Relaxed structures: Co4HfZrSi4

The amount of Ge in Co4HfZrSi4 was varied, by putting it in place of one Si atom (site 2 of 2) in cells of 20 and 10 atoms. In each cell the atoms and the lattice relaxed.

Co4HfZrSi4 (P4/mmm), relaxed in r2SCAN (VASP):
{"group": "P4/mmm", "cell": {"a": 3.709, "c": 9.569}, "sites": [["Co", "4i", 0, 0.5, 0.248], ["Hf", "1a", 0, 0, 0], ["Si", "2g", 0, 0, 0.3772], ["Si", "2h", 0.5, 0.5, 0.1214], ["Zr", "1d", 0.5, 0.5, 0.5]]}

Co4HfZrSi4 (P4/mmm), relaxed in PBEsol (VASP):
{"group": "P4/mmm", "cell": {"a": 3.697, "c": 9.554}, "sites": [["Co", "4i", 0, 0.5, 0.2482], ["Hf", "1a", 0, 0, 0], ["Si", "2g", 0, 0, 0.3777], ["Si", "2h", 0.5, 0.5, 0.1212], ["Zr", "1d", 0.5, 0.5, 0.5]]}

Co4HfZrSi4 (P4/mmm), relaxed in AM05 (Quantum ESPRESSO):
{"group": "P4/mmm", "cell": {"a": 3.689, "c": 9.546}, "sites": [["Co", "4i", 0, 0.5, 0.2483], ["Hf", "1a", 0, 0, 0], ["Si", "2g", 0, 0, 0.3776], ["Si", "2h", 0.5, 0.5, 0.1214], ["Zr", "1d", 0.5, 0.5, 0.5]]}

Ge substituting for Si (site 2 of 2) in Co4HfZrSi4 (P4/mmm), 12.5% Ge, relaxed in r2SCAN (VASP):
{"group": "I4mm", "cell": {"a": 5.259, "c": 19.225}, "sites": [["Co", "8c", 0.2475, 0.2475, 0.8743], ["Co", "8c", 0.2487, 0.2487, 0.1243], ["Ge", "2a", 0, 0, 0.4414], ["Hf", "4b", 0, 0.5, 0.0015], ["Si", "2a", 0, 0, 0.0602], ["Si", "2a", 0, 0, 0.5639], ["Si", "2a", 0, 0, 0.9389], ["Si", "4b", 0, 0.5, 0.1885], ["Si", "4b", 0, 0.5, 0.3108], ["Zr", "2a", 0, 0, 0.2494], ["Zr", "2a", 0, 0, 0.75]]}

Ge substituting for Si (site 2 of 2) in Co4HfZrSi4 (P4/mmm), 12.5% Ge, relaxed in PBEsol (VASP):
{"group": "I4mm", "cell": {"a": 5.241, "c": 19.191}, "sites": [["Co", "8c", 0.2477, 0.2477, 0.8742], ["Co", "8c", 0.2485, 0.2485, 0.1244], ["Ge", "2a", 0, 0, 0.4416], ["Hf", "4b", 0, 0.5, 0.0014], ["Si", "2a", 0, 0, 0.06], ["Si", "2a", 0, 0, 0.5639], ["Si", "2a", 0, 0, 0.939], ["Si", "4b", 0, 0.5, 0.1887], ["Si", "4b", 0, 0.5, 0.3106], ["Zr", "2a", 0, 0, 0.2494], ["Zr", "2a", 0, 0, 0.7499]]}

Ge substituting for Si (site 2 of 2) in Co4HfZrSi4 (P4/mmm), 25% Ge, relaxed in r2SCAN (VASP):
10
Lattice="3.7251 0 0 0 3.7251 0 0 0 9.6761" pbc="T T T"
Hf 0 0 0.07
Si 1.863 1.863 1.227
Co 1.863 0 2.413
Co 0 1.863 2.413
Si 0 0 3.649
Zr 1.863 1.863 4.824
Si 0 0 6
Co 1.863 0 7.205
Co 0 1.863 7.205
Ge 1.863 1.863 8.536

Ge substituting for Si (site 2 of 2) in Co4HfZrSi4 (P4/mmm), 25% Ge, relaxed in PBEsol (VASP):
10
Lattice="3.7135 0 0 0 3.7135 0 0 0 9.6523" pbc="T T T"
Hf 0 0 0.065
Si 1.857 1.857 1.222
Co 1.857 0 2.409
Co 0 1.857 2.409
Si 0 0 3.643
Zr 1.857 1.857 4.811
Si 0 0 5.98
Co 1.857 0 7.189
Co 0 1.857 7.189
Ge 1.857 1.857 8.52

Ge substituting for Si (site 2 of 2) in Co4HfZrSi4 (P4/mmm), 25% Ge, relaxed in AM05 (Quantum ESPRESSO):
10
Lattice="3.7061 0 0 0 3.7061 0 0 0 9.6426" pbc="T T T"
Hf 0 0 0.062
Si 1.853 1.853 1.221
Co 1.853 0 2.407
Co 0 1.853 2.407
Si 0 0 3.639
Zr 1.853 1.853 4.807
Si 0 0 5.976
Co 1.853 0 7.182
Co 0 1.853 7.182
Ge 1.853 1.853 8.509
